Relaxed structures from a DFT study of interstitial H in WS2 (P63/mmc)

They can include metastable forms and reference structures, such as a clean host or a free molecule. Learned potentials proposed many of the starting structures, and made any amorphous part.

A periodic cell (HS36W18, net moment 1 μB), relaxed in HSE06:
55
Lattice="9.5115 0 0 4.7557 8.2372 0 0 0 12.4942" pbc="T T T"
S 1.6 0.904 1.607
S 4.773 0.907 1.6
S 7.943 0.906 1.6
S 3.19 3.657 1.607
S 6.359 3.652 1.599
S 9.53 3.651 1.599
S 4.774 6.398 1.601
S 7.944 6.398 1.599
S 11.114 6.398 1.599
W 3.184 1.817 3.15
W 6.353 1.817 3.147
W 9.523 1.817 3.148
W 4.772 4.564 3.15
W 7.94 4.562 3.146
W 11.108 4.564 3.148
W 6.354 7.306 3.15
W 9.524 7.308 3.147
W 12.695 7.308 3.147
S 1.603 0.905 4.696
S 4.774 0.906 4.695
S 7.943 0.905 4.694
S 3.189 3.653 4.696
S 6.361 3.651 4.695
S 9.529 3.652 4.695
S 4.773 6.398 4.697
S 7.945 6.396 4.695
S 11.114 6.398 4.694
S 6.378 1.828 7.808
S 9.541 1.816 7.834
S 4.775 4.563 7.844
S 7.946 4.565 7.836
S 11.122 4.554 7.834
S 6.362 7.314 7.846
S 9.537 7.284 7.809
S 12.707 7.302 7.83
S 3.185 1.821 7.855
W 4.808 0.884 9.319
W 1.603 0.913 9.403
W 7.949 0.906 9.372
W 3.189 3.659 9.402
W 6.365 3.65 9.382
W 9.535 3.652 9.381
W 4.782 6.399 9.388
W 7.953 6.402 9.384
W 11.121 6.393 9.371
S 6.344 1.807 10.911
S 9.508 1.818 10.928
S 4.786 4.567 10.936
S 7.946 4.563 10.928
S 11.105 4.574 10.935
S 6.362 7.302 10.937
S 9.535 7.322 10.915
S 12.695 7.31 10.924
S 3.099 1.879 11.032
H 2.234 2.386 12.02

A periodic cell (HS36W18, charge -1), relaxed in HSE06:
55
Lattice="9.5115 0 0 4.7557 8.2372 0 0 0 12.4942" pbc="T T T"
S 1.604 0.901 1.604
S 4.776 0.904 1.601
S 7.946 0.904 1.599
S 6.362 3.649 1.598
S 9.534 3.648 1.597
S 3.196 3.654 1.605
S 4.778 6.396 1.6
S 7.947 6.397 1.599
S 11.116 6.397 1.598
W 3.187 1.816 3.149
W 6.356 1.815 3.148
W 9.527 1.816 3.148
W 7.944 4.559 3.146
W 11.113 4.561 3.147
W 9.528 7.307 3.149
W 12.698 7.305 3.147
W 4.776 4.562 3.151
W 6.358 7.305 3.152
S 1.606 0.904 4.697
S 4.776 0.904 4.699
S 7.947 0.902 4.696
S 6.364 3.648 4.697
S 9.533 3.65 4.696
S 3.192 3.651 4.697
S 4.776 6.396 4.699
S 7.948 6.393 4.696
S 11.118 6.395 4.695
S 3.173 1.824 7.84
S 6.396 1.831 7.785
S 9.558 1.808 7.844
S 11.139 4.536 7.846
S 7.956 4.559 7.83
S 9.55 7.263 7.791
S 12.72 7.292 7.828
S 4.78 4.559 7.854
S 6.376 7.318 7.857
W 4.805 0.882 9.258
W 1.627 0.934 9.433
W 7.945 0.899 9.362
W 3.19 3.626 9.43
W 6.381 3.636 9.373
W 9.536 3.646 9.385
W 4.791 6.401 9.391
W 7.977 6.394 9.375
W 11.126 6.389 9.361
S 6.314 1.791 10.896
S 9.495 1.817 10.931
S 4.803 4.562 10.934
S 7.948 4.56 10.923
S 11.103 4.574 10.941
S 6.379 7.295 10.937
S 12.696 7.308 10.918
S 9.54 7.357 10.892
S 3.027 1.924 11.142
H 2.045 2.508 11.996

A periodic cell (HS36W18, net moment 1 μB), relaxed in HSE06:
55
Lattice="9.5115 0 0 4.7557 8.2372 0 0 0 12.4942" pbc="T T T"
S 1.589 0.91 1.562
S 4.758 0.91 1.564
S 7.929 0.91 1.563
S 3.176 3.657 1.564
S 6.343 3.657 1.564
S 9.515 3.658 1.563
S 4.759 6.401 1.564
S 7.929 6.402 1.564
S 11.1 6.403 1.562
W 3.168 1.821 3.111
W 6.338 1.821 3.11
W 9.511 1.821 3.108
W 4.755 4.566 3.113
W 7.923 4.568 3.11
W 11.098 4.569 3.108
W 6.339 7.313 3.111
W 9.51 7.312 3.111
W 12.68 7.31 3.109
S 9.517 3.66 4.65
S 1.589 0.91 4.657
S 4.758 0.91 4.658
S 7.928 0.908 4.651
S 3.174 3.656 4.659
S 6.345 3.655 4.659
S 4.759 6.402 4.66
S 7.929 6.402 4.659
S 11.1 6.401 4.658
H 8.551 2.396 6.757
S 9.423 1.888 7.739
S 6.324 1.826 7.845
S 4.761 4.572 7.845
S 7.919 4.583 7.838
S 11.113 4.576 7.836
S 9.51 7.319 7.848
S 12.689 7.311 7.835
S 3.159 1.816 7.861
S 6.349 7.331 7.857
W 4.762 0.914 9.401
W 7.93 0.921 9.37
W 3.18 3.658 9.39
W 6.351 3.66 9.391
W 9.515 3.668 9.37
W 4.768 6.411 9.389
W 7.936 6.402 9.402
W 11.109 6.407 9.384
W 1.625 0.892 9.455
S 6.355 1.823 10.938
S 9.512 1.829 10.917
S 4.761 4.573 10.936
S 7.938 4.562 10.939
S 11.102 4.571 10.928
S 9.523 7.31 10.942
S 12.688 7.321 10.927
S 3.193 1.836 10.966
S 6.353 7.292 10.965

A periodic cell (HS36W18, charge +1), relaxed in DD-RSH-CAM:
55
Lattice="9.5115 0 0 4.7557 8.2372 0 0 0 12.4942" pbc="T T T"
S 1.572 0.924 1.583
S 4.741 0.925 1.585
S 7.909 0.924 1.584
S 3.156 3.671 1.583
S 6.324 3.671 1.583
S 9.496 3.672 1.583
S 4.74 6.415 1.583
S 7.911 6.416 1.584
S 11.082 6.416 1.585
W 3.154 1.838 3.131
W 6.321 1.839 3.132
W 9.494 1.836 3.125
W 4.737 4.582 3.132
W 7.905 4.582 3.131
W 11.081 4.582 3.132
W 6.321 7.325 3.131
W 9.493 7.327 3.132
W 12.665 7.325 3.132
S 1.573 0.922 4.675
S 4.74 0.924 4.679
S 7.911 0.924 4.675
S 3.157 3.67 4.679
S 6.325 3.671 4.68
S 9.496 3.671 4.675
S 4.741 6.414 4.68
S 7.911 6.415 4.679
S 11.082 6.415 4.679
H 9.454 1.828 6.562
S 3.17 1.842 7.82
S 6.315 1.841 7.822
S 4.744 4.585 7.831
S 7.899 4.595 7.816
S 11.093 4.593 7.819
S 6.33 7.313 7.815
S 9.497 7.329 7.825
S 12.664 7.318 7.821
S 9.494 1.839 7.93
W 1.617 0.898 9.37
W 4.744 0.931 9.372
W 7.873 0.901 9.376
W 3.157 3.671 9.376
W 6.335 3.67 9.376
W 9.498 3.724 9.372
W 4.745 6.423 9.376
W 7.91 6.414 9.372
W 11.09 6.414 9.372
S 3.162 1.837 10.928
S 6.32 1.837 10.93
S 9.5 1.838 10.883
S 4.744 4.585 10.921
S 7.91 4.591 10.931
S 11.086 4.588 10.929
S 6.333 7.323 10.93
S 9.495 7.327 10.919
S 12.663 7.323 10.93

A periodic cell (HS36W18, net moment 1 μB), relaxed in DD-RSH-CAM:
55
Lattice="9.5115 0 0 4.7557 8.2372 0 0 0 12.4942" pbc="T T T"
S 1.6 0.904 1.605
S 4.773 0.907 1.597
S 7.944 0.907 1.597
S 3.191 3.657 1.605
S 6.359 3.652 1.597
S 9.53 3.652 1.597
S 4.775 6.398 1.599
S 7.944 6.398 1.597
S 11.114 6.399 1.597
W 3.184 1.817 3.15
W 6.353 1.817 3.147
W 9.523 1.818 3.149
W 7.94 4.562 3.146
W 11.109 4.564 3.148
W 9.524 7.309 3.147
W 12.695 7.308 3.147
W 4.772 4.564 3.15
W 6.355 7.306 3.15
S 1.603 0.906 4.698
S 4.774 0.906 4.698
S 7.943 0.906 4.697
S 3.189 3.653 4.698
S 6.362 3.651 4.697
S 9.53 3.652 4.698
S 4.774 6.398 4.7
S 7.946 6.396 4.697
S 11.115 6.399 4.697
S 6.377 1.827 7.806
S 9.54 1.816 7.831
S 4.775 4.563 7.841
S 7.945 4.565 7.833
S 11.122 4.553 7.831
S 6.361 7.313 7.843
S 9.537 7.284 7.806
S 12.706 7.302 7.827
S 3.184 1.82 7.853
W 4.808 0.884 9.319
W 1.603 0.913 9.402
W 7.949 0.906 9.372
W 3.188 3.659 9.401
W 6.365 3.651 9.382
W 9.535 3.652 9.381
W 4.782 6.399 9.387
W 7.953 6.402 9.384
W 11.121 6.392 9.371
S 6.344 1.807 10.913
S 9.508 1.818 10.93
S 4.786 4.567 10.938
S 7.945 4.562 10.93
S 11.104 4.573 10.937
S 6.362 7.301 10.939
S 9.534 7.321 10.917
S 12.695 7.31 10.926
S 3.099 1.878 11.031
H 2.235 2.385 12.025

A periodic cell (HS36W18, charge -1), relaxed in DD-RSH-CAM:
55
Lattice="9.5115 0 0 4.7557 8.2372 0 0 0 12.4942" pbc="T T T"
S 1.604 0.904 1.595
S 4.777 0.904 1.594
S 7.946 0.904 1.593
S 6.362 3.649 1.591
S 9.537 3.647 1.589
S 3.196 3.654 1.596
S 4.779 6.396 1.595
S 7.946 6.397 1.594
S 11.116 6.397 1.592
W 3.187 1.817 3.143
W 6.355 1.815 3.143
W 9.528 1.816 3.143
W 4.776 4.562 3.148
W 7.944 4.559 3.142
W 11.114 4.561 3.142
W 6.357 7.307 3.149
W 9.528 7.307 3.144
W 12.698 7.304 3.143
S 1.607 0.907 4.695
S 4.776 0.905 4.696
S 7.947 0.903 4.693
S 6.365 3.648 4.695
S 3.191 3.651 4.695
S 9.535 3.65 4.693
S 4.777 6.397 4.698
S 7.948 6.393 4.694
S 11.118 6.395 4.692
S 3.175 1.823 7.841
S 6.387 1.829 7.795
S 9.553 1.808 7.843
S 11.135 4.537 7.844
S 7.955 4.56 7.833
S 9.549 7.274 7.801
S 12.715 7.293 7.829
S 4.781 4.561 7.851
S 6.374 7.315 7.855
W 4.797 0.888 9.282
W 1.624 0.93 9.429
W 7.945 0.9 9.367
W 3.191 3.629 9.426
W 6.38 3.638 9.377
W 9.537 3.646 9.389
W 4.789 6.402 9.393
W 7.973 6.397 9.381
W 11.124 6.386 9.366
S 6.322 1.796 10.908
S 9.501 1.816 10.937
S 4.799 4.563 10.938
S 7.948 4.561 10.929
S 11.107 4.564 10.949
S 6.375 7.297 10.942
S 9.54 7.349 10.905
S 12.694 7.307 10.924
S 3.049 1.911 11.117
H 2.056 2.499 12.023

A periodic cell (HS36W18, net moment 1 μB), relaxed in DD-RSH-CAM:
55
Lattice="9.5115 0 0 4.7557 8.2372 0 0 0 12.4942" pbc="T T T"
S 1.59 0.91 1.56
S 4.758 0.911 1.562
S 7.929 0.91 1.561
S 3.176 3.658 1.562
S 6.344 3.658 1.561
S 9.516 3.659 1.561
S 4.759 6.401 1.562
S 7.93 6.403 1.562
S 11.1 6.404 1.56
W 3.168 1.822 3.112
W 6.338 1.822 3.11
W 9.511 1.821 3.108
W 4.755 4.567 3.113
W 7.924 4.568 3.11
W 11.098 4.569 3.108
W 6.339 7.313 3.112
W 9.51 7.312 3.112
W 12.68 7.31 3.109
S 1.589 0.91 4.66
S 4.759 0.911 4.661
S 7.928 0.909 4.653
S 3.174 3.656 4.662
S 6.346 3.655 4.662
S 9.518 3.661 4.652
S 4.76 6.402 4.662
S 7.929 6.402 4.661
S 11.101 6.402 4.661
H 8.552 2.395 6.752
S 9.423 1.888 7.739
S 6.324 1.826 7.843
S 4.76 4.572 7.842
S 7.919 4.582 7.835
S 11.112 4.576 7.833
S 9.509 7.319 7.845
S 12.688 7.311 7.833
S 3.158 1.815 7.858
S 6.349 7.33 7.855
W 4.763 0.914 9.4
W 7.929 0.921 9.37
W 3.18 3.658 9.39
W 6.351 3.66 9.391
W 9.515 3.669 9.37
W 4.768 6.411 9.389
W 7.936 6.401 9.401
W 11.108 6.407 9.384
W 1.625 0.892 9.454
S 6.355 1.823 10.941
S 9.511 1.829 10.919
S 4.761 4.573 10.938
S 7.938 4.562 10.941
S 11.102 4.571 10.931
S 9.522 7.309 10.944
S 12.687 7.321 10.93
S 3.193 1.835 10.967
S 6.353 7.292 10.966

A periodic cell (HS36W18, atomic moments summing to 0.8 μB), relaxed in r2SCAN+rVV10:
55
Lattice="9.5115 0 0 4.7557 8.2372 0 0 0 12.4942" pbc="T T T"
S 1.604 0.906 1.542
S 4.773 0.906 1.543
S 7.944 0.906 1.541
S 3.192 3.651 1.541
S 6.36 3.652 1.542
S 9.53 3.653 1.541
S 4.776 6.396 1.542
S 7.945 6.398 1.543
S 11.115 6.399 1.539
W 3.184 1.818 3.103
W 6.354 1.818 3.101
W 9.526 1.818 3.099
W 4.771 4.563 3.103
W 7.939 4.564 3.101
W 11.115 4.565 3.098
W 6.355 7.309 3.103
W 9.526 7.308 3.102
W 12.697 7.306 3.098
S 1.603 0.907 4.662
S 4.773 0.907 4.662
S 7.942 0.903 4.654
S 3.189 3.653 4.663
S 6.36 3.652 4.662
S 9.533 3.658 4.653
S 4.774 6.398 4.662
S 7.944 6.399 4.662
S 11.116 6.398 4.66
H 8.567 2.391 6.707
S 9.449 1.872 7.705
S 3.176 1.808 7.814
S 6.338 1.817 7.802
S 4.774 4.563 7.8
S 7.935 4.572 7.795
S 11.126 4.566 7.793
S 6.364 7.32 7.81
S 9.525 7.309 7.803
S 12.702 7.302 7.791
W 7.944 0.912 9.339
W 9.528 3.656 9.34
W 1.633 0.887 9.411
W 4.775 0.904 9.368
W 3.193 3.648 9.358
W 6.363 3.651 9.359
W 4.782 6.402 9.356
W 7.95 6.394 9.369
W 11.122 6.398 9.353
S 3.202 1.824 10.941
S 6.368 1.815 10.918
S 9.525 1.819 10.898
S 4.774 4.566 10.916
S 7.951 4.555 10.918
S 11.116 4.563 10.91
S 6.366 7.29 10.94
S 9.535 7.302 10.923
S 12.702 7.312 10.908
